Relaxed structures: Re3Co3Pt2

Shear strain was applied to Re3Co3Pt2 between [11-20] and [0001]. The strain is the decrease of the right angle between them, in hundredths of a radian. Only the atoms relaxed in the strained cells.

Re3Co3Pt2 (P-6m2), +0.75% shear strain between [11-20] and [0001], spin-polarized, relaxed in PBEsol (VASP):
{"group": "C2", "cell": {"a": 5.383, "b": 9.324, "c": 4.18, "beta": 90.43}, "sites": [["Co", "2b", 0, 0.5019, 0.5], ["Co", "4c", 0.2472, 0.7491, 0.5002], ["Pt", "2a", 0, 0.3334, 0], ["Pt", "2b", 0, 0, 0.5], ["Re", "2a", 0, 0.824, 0], ["Re", "4c", 0.236, 0.588, 0.9994]]}

Re3Co3Pt2 (P-6m2), +1.5% shear strain between [11-20] and [0001], spin-polarized, relaxed in PBEsol (VASP):
{"group": "C2", "cell": {"a": 5.383, "b": 9.324, "c": 4.18, "beta": 90.86}, "sites": [["Co", "2b", 0, 0.5018, 0.5], ["Co", "4c", 0.2472, 0.749, 0.5003], ["Pt", "2a", 0, 0.3334, 0], ["Pt", "2b", 0, 0, 0.5], ["Re", "2a", 0, 0.824, 0], ["Re", "4c", 0.236, 0.5881, 0.9988]]}

Re3Co3Pt2 (P-6m2), +2.25% shear strain between [11-20] and [0001], spin-polarized, relaxed in PBEsol (VASP):
{"group": "C2", "cell": {"a": 5.383, "b": 9.324, "c": 4.18, "beta": 91.29}, "sites": [["Co", "2b", 0, 0.5018, 0.5], ["Co", "4c", 0.2472, 0.7489, 0.5004], ["Pt", "2a", 0, 0.3335, 0], ["Pt", "2b", 0, 0.9999, 0.5], ["Re", "2a", 0, 0.824, 0], ["Re", "4c", 0.236, 0.5881, 0.9981]]}
